Relaxed structures: SrHfS3

Films of SrHfS3 with (100) faces were cut to different thicknesses. Each has the bulk's composition, and bare surfaces. The in-plane lattice was held at the bulk's, and all atoms relaxed.

SrHfS3 (Pnma), relaxed in HSE06:
{"group": "Pnma", "cell": {"a": 7.082, "b": 9.746, "c": 6.744}, "sites": [["Hf", "4a", 0, 0, 0], ["S", "4c", 0.0186, 0.75, 0.0947], ["S", "8d", 0.1983, 0.5485, 0.6945], ["Sr", "4c", 0.0763, 0.25, 0.4768]]}

SrHfS3 (Pnma), relaxed in r2SCAN+D3(BJ)+SOC:
{"group": "Pnma", "cell": {"a": 7.061, "b": 9.703, "c": 6.694}, "sites": [["Hf", "4a", 0, 0, 0], ["S", "4c", 0.0173, 0.75, 0.0954], ["S", "8d", 0.1968, 0.5483, 0.6921], ["Sr", "4c", 0.0786, 0.25, 0.4758]]}

The (100) surface of SrHfS3 (Pnma), 3.5 Å film, relaxed in HSE06:
10
Lattice="9.746 0 0 0 6.7455 0 0 0 15.7679" pbc="T T F"
S 4.879 4.648 6.731
S 9.74 4.648 6.731
S 7.309 0.253 7.373
Sr 7.309 3.197 7.752
Hf 0 0 7.884
Hf 4.873 0 7.884
Sr 2.436 3.548 8.016
S 2.436 6.493 8.395
S 0.006 2.097 9.037
S 4.867 2.097 9.037

The (100) surface of SrHfS3 (Pnma), 3.5 Å film, relaxed in PBEsol:
10
Lattice="9.6589 0 0 0 6.6471 0 0 0 15.7679" pbc="T T F"
S 0.016 4.555 6.721
S 4.814 4.555 6.721
S 7.244 0.228 7.355
Sr 7.244 3.161 7.733
Hf 0 0 7.884
Hf 4.829 0 7.884
Sr 2.415 3.486 8.035
S 2.415 6.419 8.413
S 4.845 2.092 9.047
S 9.643 2.092 9.047

The (100) surface of SrHfS3 (Pnma), 3.5 Å film, relaxed in r2SCAN:
10
Lattice="9.7468 0 0 0 6.7381 0 0 0 15.7679" pbc="T T F"
S 0.009 4.643 6.716
S 4.864 4.643 6.716
S 7.31 0.238 7.374
Sr 7.31 3.209 7.738
Hf 0 0 7.884
Hf 4.873 0 7.884
Sr 2.437 3.529 8.03
S 2.437 6.5 8.394
S 4.883 2.095 9.052
S 9.738 2.095 9.052

The (100) surface of SrHfS3 (Pnma), 3.5 Å film, relaxed in r2SCAN+D3(BJ)+SOC:
10
Lattice="9.7045 0 0 0 6.6945 0 0 0 15.7679" pbc="T T F"
S 0.05 4.609 6.703
S 4.802 4.609 6.703
S 7.278 0.215 7.322
Sr 7.278 3.206 7.68
Hf 0 0 7.884
Hf 4.852 0 7.884
Sr 2.426 3.488 8.088
S 2.426 6.48 8.446
S 4.902 2.085 9.065
S 9.654 2.085 9.065

The (100) surface of SrHfS3 (Pnma), 7.0 Å film, relaxed in HSE06:
20
Lattice="9.746 0 0 0 6.7455 0 0 0 19.2909" pbc="T T F"
S 5.107 4.576 6.612
S 9.512 4.576 6.612
Sr 2.436 3.631 7.522
S 7.309 0.599 7.636
S 2.436 6.567 7.787
Hf 4.991 6.452 8.009
Hf 9.628 6.452 8.009
Sr 7.309 3.492 8.36
S 0.384 2.065 9.148
S 4.489 2.065 9.148
S 5.257 5.437 10.143
S 9.362 5.437 10.143
Sr 2.436 0.12 10.931
Hf 0.118 3.079 11.282
Hf 4.755 3.079 11.282
S 7.309 3.194 11.504
S 2.436 3.971 11.655
Sr 7.309 0.258 11.769
S 0.234 1.203 12.679
S 4.639 1.203 12.679

The (100) surface of SrHfS3 (Pnma), 7.0 Å film, relaxed in PBEsol:
20
Lattice="9.6589 0 0 0 6.6471 0 0 0 19.2909" pbc="T T F"
S 5.053 4.453 6.648
S 9.435 4.453 6.648
S 7.244 0.597 7.625
Sr 2.415 3.575 7.632
S 2.415 6.54 7.733
Hf 4.94 6.371 7.982
Hf 9.549 6.371 7.982
Sr 7.244 3.464 8.422
S 0.349 2.03 9.188
S 4.48 2.03 9.188
S 5.179 5.353 10.103
S 9.31 5.353 10.103
Sr 2.415 0.141 10.868
Hf 0.11 3.047 11.309
Hf 4.719 3.047 11.309
S 7.244 3.216 11.558
Sr 7.244 0.252 11.659
S 2.415 3.921 11.666
S 0.224 1.129 12.643
S 4.606 1.129 12.643

The (100) surface of SrHfS3 (Pnma), 7.0 Å film, relaxed in r2SCAN:
20
Lattice="9.7468 0 0 0 6.7381 0 0 0 19.2909" pbc="T T F"
S 5.113 4.561 6.609
S 9.507 4.561 6.609
Sr 2.437 3.611 7.531
S 7.31 0.6 7.621
S 2.437 6.581 7.747
Hf 4.991 6.449 7.991
Hf 9.629 6.449 7.991
Sr 7.31 3.494 8.379
S 0.375 2.061 9.17
S 4.498 2.061 9.17
S 5.249 5.43 10.12
S 9.372 5.43 10.12
Sr 2.437 0.125 10.912
Hf 0.118 3.08 11.3
Hf 4.756 3.08 11.3
S 7.31 3.212 11.544
S 2.437 3.969 11.669
Sr 7.31 0.242 11.76
S 0.24 1.192 12.682
S 4.634 1.192 12.682

The (100) surface of SrHfS3 (Pnma), 7.0 Å film, relaxed in r2SCAN+D3(BJ)+SOC:
20
Lattice="9.7045 0 0 0 6.6945 0 0 0 19.2909" pbc="T T F"
S 5.096 4.515 6.61
S 9.461 4.515 6.61
Sr 2.426 3.571 7.53
S 7.278 0.608 7.597
S 2.426 6.561 7.712
Hf 4.969 6.413 7.975
Hf 9.587 6.413 7.975
Sr 7.278 3.477 8.402
S 0.37 2.048 9.187
S 4.482 2.048 9.187
S 5.223 5.395 10.104
S 9.334 5.395 10.104
Sr 2.426 0.13 10.889
Hf 0.117 3.065 11.316
Hf 4.735 3.065 11.316
S 7.278 3.214 11.579
S 2.426 3.955 11.694
Sr 7.278 0.224 11.761
S 0.243 1.168 12.681
S 4.609 1.168 12.681

The (100) surface of SrHfS3 (Pnma), 10.6 Å film, relaxed in HSE06:
30
Lattice="9.746 0 0 0 6.7455 0 0 0 22.8138" pbc="T T F"
S 5.085 4.597 6.646
S 9.534 4.597 6.646
S 7.309 0.64 7.375
Sr 2.436 3.629 7.693
S 2.436 6.622 7.725
Hf 5.027 6.539 7.938
Hf 9.592 6.539 7.938
Sr 7.309 3.426 8.34
S 0.349 2.09 9.254
S 4.524 2.09 9.254
S 5.382 5.487 10.082
S 9.237 5.487 10.082
Sr 2.436 0.244 10.701
S 7.309 2.716 11.406
Hf 0 3.373 11.407
Hf 4.873 3.373 11.407
S 2.436 4.03 11.408
Sr 7.309 6.502 12.113
S 0.509 1.258 12.732
S 4.364 1.258 12.732
S 5.222 4.656 13.559
S 9.397 4.656 13.559
Sr 2.436 3.32 14.474
Hf 0.154 0.206 14.876
Hf 4.719 0.206 14.876
S 7.309 0.123 15.089
Sr 7.309 3.116 15.121
S 2.436 6.105 15.439
S 0.212 2.149 16.168
S 4.661 2.149 16.168

The (100) surface of SrHfS3 (Pnma), 10.6 Å film, relaxed in PBEsol:
30
Lattice="9.6589 0 0 0 6.6471 0 0 0 22.8138" pbc="T T F"
S 5.042 4.483 6.702
S 9.446 4.483 6.702
S 7.244 0.63 7.381
Sr 2.415 3.57 7.736
S 2.415 6.541 7.724
Hf 4.981 6.454 7.955
Hf 9.508 6.454 7.955
Sr 7.244 3.38 8.408
S 0.337 2.061 9.265
S 4.493 2.061 9.265
S 5.339 5.422 10.094
S 9.149 5.422 10.094
Sr 2.415 0.249 10.686
S 7.244 2.675 11.43
Hf 0 3.324 11.407
Hf 4.829 3.324 11.407
S 2.415 3.972 11.384
Sr 7.244 6.398 12.128
S 0.51 1.225 12.72
S 4.319 1.225 12.72
S 5.166 4.586 13.549
S 9.322 4.586 13.549
Sr 2.415 3.268 14.406
Hf 0.151 0.193 14.859
Hf 4.678 0.193 14.859
S 7.244 0.106 15.09
Sr 7.244 3.077 15.078
S 2.415 6.017 15.432
S 0.213 2.164 16.112
S 4.617 2.164 16.112

The (100) surface of SrHfS3 (Pnma), 10.6 Å film, relaxed in r2SCAN:
30
Lattice="9.7468 0 0 0 6.7381 0 0 0 22.8138" pbc="T T F"
S 5.093 4.582 6.641
S 9.528 4.582 6.641
S 7.31 0.632 7.373
Sr 2.437 3.606 7.683
S 2.437 6.617 7.707
Hf 5.028 6.529 7.931
Hf 9.593 6.529 7.931
Sr 7.31 3.418 8.35
S 0.344 2.085 9.256
S 4.53 2.085 9.256
S 5.383 5.481 10.075
S 9.238 5.481 10.075
Sr 2.437 0.244 10.696
S 7.31 2.714 11.416
Hf 0 3.369 11.407
Hf 4.873 3.369 11.407
S 2.437 4.024 11.398
Sr 7.31 6.494 12.118
S 0.509 1.257 12.739
S 4.364 1.257 12.739
S 5.217 4.653 13.558
S 9.403 4.653 13.558
Sr 2.437 3.32 14.464
Hf 0.154 0.209 14.882
Hf 4.719 0.209 14.882
S 7.31 0.121 15.107
Sr 7.31 3.132 15.131
S 2.437 6.106 15.441
S 0.219 2.156 16.173
S 4.654 2.156 16.173

The (100) surface of SrHfS3 (Pnma), 10.6 Å film, relaxed in r2SCAN+D3(BJ)+SOC:
30
Lattice="9.7045 0 0 0 6.6945 0 0 0 22.8138" pbc="T T F"
S 5.077 4.542 6.65
S 9.48 4.542 6.65
S 7.278 0.641 7.37
Sr 2.426 3.572 7.674
S 2.426 6.584 7.698
Hf 5.006 6.493 7.934
Hf 9.55 6.493 7.934
Sr 7.278 3.404 8.374
S 0.345 2.073 9.261
S 4.508 2.073 9.261
S 5.362 5.454 10.08
S 9.195 5.454 10.08
Sr 2.426 0.241 10.69
S 7.278 2.689 11.414
Hf 0 3.347 11.407
Hf 4.852 3.347 11.407
S 2.426 4.005 11.4
Sr 7.278 6.453 12.124
S 0.51 1.24 12.734
S 4.342 1.24 12.734
S 5.197 4.621 13.553
S 9.36 4.621 13.553
Sr 2.426 3.29 14.44
Hf 0.154 0.202 14.88
Hf 4.698 0.202 14.88
S 7.278 0.111 15.116
Sr 7.278 3.123 15.139
S 2.426 6.054 15.444
S 0.224 2.152 16.164
S 4.628 2.152 16.164

The (100) surface of SrHfS3 (Pnma), 14.1 Å film, relaxed in HSE06:
40
Lattice="9.746 0 0 0 6.7455 0 0 0 26.3368" pbc="T T F"
S 5.085 4.595 6.607
S 9.534 4.595 6.607
S 7.309 0.616 7.45
Sr 2.436 3.628 7.603
S 2.436 6.591 7.745
Hf 5.013 6.504 7.956
Hf 9.606 6.504 7.956
Sr 7.309 3.445 8.281
S 0.397 2.078 9.218
S 4.476 2.078 9.218
S 5.333 5.457 10.088
S 9.286 5.457 10.088
Sr 2.436 0.217 10.77
S 7.309 2.754 11.249
Hf 0.01 3.239 11.36
Hf 4.863 3.239 11.36
S 2.436 4.03 11.448
Sr 7.309 6.623 12.018
S 0.479 1.274 12.794
S 4.394 1.274 12.794
S 5.352 4.647 13.543
S 9.267 4.647 13.543
Sr 2.436 3.251 14.319
S 7.309 0.657 14.889
Hf 4.882 6.612 14.976
Hf 9.736 6.612 14.976
S 2.436 6.127 15.088
Sr 7.309 3.59 15.567
S 0.46 2.085 16.248
S 4.413 2.085 16.248
S 5.27 5.451 17.119
S 9.349 5.451 17.119
Sr 2.436 0.073 18.056
Hf 0.14 3.131 18.381
Hf 4.733 3.131 18.381
S 7.309 3.218 18.592
Sr 7.309 0.255 18.734
S 2.436 3.989 18.887
S 0.212 1.222 19.73
S 4.661 1.222 19.73

The (100) surface of SrHfS3 (Pnma), 14.1 Å film, relaxed in PBEsol:
40
Lattice="9.6589 0 0 0 6.6471 0 0 0 26.3368" pbc="T T F"
S 5.046 4.492 6.669
S 9.443 4.492 6.669
S 7.244 0.613 7.478
Sr 2.415 3.569 7.637
S 2.415 6.514 7.748
Hf 4.965 6.425 7.986
Hf 9.523 6.425 7.986
Sr 7.244 3.408 8.362
S 0.391 2.058 9.239
S 4.438 2.058 9.239
S 5.281 5.391 10.112
S 9.208 5.391 10.112
Sr 2.415 0.226 10.752
S 7.244 2.722 11.287
Hf 0.013 3.195 11.381
Hf 4.817 3.195 11.381
S 2.415 3.985 11.464
Sr 7.244 6.512 12.038
S 0.48 1.224 12.783
S 4.35 1.224 12.783
S 5.309 4.548 13.554
S 9.179 4.548 13.554
Sr 2.415 3.188 14.299
S 7.244 0.661 14.873
S 2.415 6.045 15.05
Hf 4.842 6.519 14.956
Hf 9.646 6.519 14.956
Sr 7.244 3.549 15.585
S 0.451 2.067 16.225
S 4.378 2.067 16.225
S 5.221 5.382 17.098
S 9.268 5.382 17.098
Sr 2.415 0.085 17.974
Hf 0.136 3.101 18.351
Hf 4.694 3.101 18.351
S 7.244 3.19 18.589
Sr 7.244 0.246 18.7
S 2.415 3.936 18.858
S 0.216 1.168 19.668
S 4.613 1.168 19.668

The (100) surface of SrHfS3 (Pnma), 14.1 Å film, relaxed in r2SCAN:
40
Lattice="9.7468 0 0 0 6.7381 0 0 0 26.3368" pbc="T T F"
S 5.094 4.586 6.598
S 9.527 4.586 6.598
S 7.31 0.614 7.447
Sr 2.437 3.609 7.585
S 2.437 6.589 7.721
Hf 5.013 6.499 7.946
Hf 9.607 6.499 7.946
Sr 7.31 3.445 8.289
S 0.394 2.079 9.218
S 4.48 2.079 9.218
S 5.332 5.454 10.077
S 9.289 5.454 10.077
Sr 2.437 0.218 10.759
S 7.31 2.755 11.257
Hf 0.01 3.238 11.36
Hf 4.864 3.238 11.36
S 2.437 4.028 11.447
Sr 7.31 6.611 12.017
S 0.477 1.269 12.789
S 4.396 1.269 12.789
S 5.35 4.638 13.548
S 9.27 4.638 13.548
Sr 2.437 3.242 14.32
S 7.31 0.659 14.89
Hf 4.883 6.607 14.977
Hf 9.737 6.607 14.977
S 2.437 6.124 15.079
Sr 7.31 3.587 15.578
S 0.458 2.085 16.26
S 4.415 2.085 16.26
S 5.267 5.448 17.119
S 9.353 5.448 17.119
Sr 2.437 0.076 18.048
Hf 0.139 3.13 18.391
Hf 4.734 3.13 18.391
S 7.31 3.22 18.616
Sr 7.31 0.24 18.752
S 2.437 3.983 18.89
S 0.22 1.217 19.739
S 4.653 1.217 19.739

The (100) surface of SrHfS3 (Pnma), 14.1 Å film, relaxed in r2SCAN+D3(BJ)+SOC:
40
Lattice="9.7045 0 0 0 6.6945 0 0 0 26.3368" pbc="T T F"
S 5.077 4.546 6.614
S 9.48 4.546 6.614
S 7.278 0.621 7.447
Sr 2.426 3.572 7.588
S 2.426 6.557 7.716
Hf 4.992 6.463 7.953
Hf 9.565 6.463 7.953
Sr 7.278 3.428 8.322
S 0.391 2.067 9.23
S 4.461 2.067 9.23
S 5.31 5.426 10.086
S 9.247 5.426 10.086
Sr 2.426 0.218 10.754
S 7.278 2.731 11.272
Hf 0.01 3.221 11.37
Hf 4.842 3.221 11.37
S 2.426 4.01 11.456
Sr 7.278 6.559 12.025
S 0.48 1.248 12.785
S 4.372 1.248 12.785
S 5.332 4.595 13.552
S 9.225 4.595 13.552
Sr 2.426 3.212 14.311
S 7.278 0.663 14.88
Hf 4.862 6.569 14.966
Hf 9.695 6.569 14.966
S 2.426 6.078 15.064
Sr 7.278 3.566 15.583
S 0.458 2.078 16.251
S 4.394 2.078 16.251
S 5.244 5.415 17.107
S 9.313 5.415 17.107
Sr 2.426 0.081 18.015
Hf 0.139 3.116 18.384
Hf 4.713 3.116 18.384
S 7.278 3.209 18.621
Sr 7.278 0.225 18.749
S 2.426 3.968 18.89
S 0.225 1.198 19.723
S 4.627 1.198 19.723
